Computed properties of ScRhAg2 (I4/mmm)

This crystal was modelled from ScRhCu2 (I4/mmm) by replacing Cu by Ag.

Method
Our DFT code relaxed the cell in r2SCAN, with our DFT code's soft PAW datasets, plane waves to 500 eV, Gaussian smearing of 0.1 eV. A copy was also relaxed with PBEsol (our DFT code).

Computing times, on virtual CPUs of a shared AMD EPYC server
Method | k-points | One run
r2SCAN (our DFT code) | 11×11×11 | 41 s on 1 CPU
PBEsol (our DFT code) | 11×11×11 | 29 s on 1 CPU
MS2 (VASP) | 11×11×11 | not given
r2SCAN-L (VASP) | 11×11×11 | not given
HSE06 (our DFT code) | 9×9×9 | 40 s on 6 CPUs
One run is the wall time to compute the 4-atom cell from scratch, at fixed geometry with those k-points, plus any analysis of its bands, orbitals and charges, which differs between methods.

The plasma energy is the unscreened one, from the bands' slopes on the Fermi surface, which was sampled on a fine grid of its own, and not on the k-mesh. It is not the plasmon's energy, which is shifted by transitions between bands. Among metals that have been measured, Drude fits to optical data mostly come within 10% of such values for simple and noble metals. They are up to about 40% lower for transition metals and their compounds, and lower still for strongly correlated ones. The mean over directions is a root mean square. The resistivity is only the part that phonons cause in a perfect, ordered crystal, by the Boltzmann equation with harmonic phonons and no thermal expansion. In tests, half of 74 compounds measured 1.1 to 2 times r2SCAN's value, or 1.2 to 2.1 times PBEsol's, in part from their defects. A quarter measured more, carbides often several times as much, and a few about a third less than was computed. The mean over directions is the inverse of the mean conductivity, and is near a polycrystal's value.

Properties
Property | Method and value
Formation energy (eV/atom) | r2SCAN gives −0.415, PBEsol gives −0.412
Volume per atom (Å³) | r2SCAN gives 16.67, PBEsol gives 16.22
Resistivity from phonons at 300 K (mean over directions), in μΩ cm | r2SCAN gives 12.6, PBEsol gives 13.0
Drude plasma energy (mean over directions), in eV | r2SCAN gives 4.36, PBEsol gives 4.11

It has no band gap in r2SCAN. It has none in HSE06 either.

Stability
At 0 K, r2SCAN finds no imaginary vibration in a supercell of 256 atoms.

Structure
The crystal is tetragonal (I4/mmm). Its primitive cell in fractional coordinates:
a, b, c = 3.838, 3.838, 5.277 Å; α, β, γ = 111.32°, 111.32°, 90°
Sc 0 0 0
Ag 0.75 0.25 0.5
Ag 0.25 0.75 0.5
Rh 0.5 0.5 0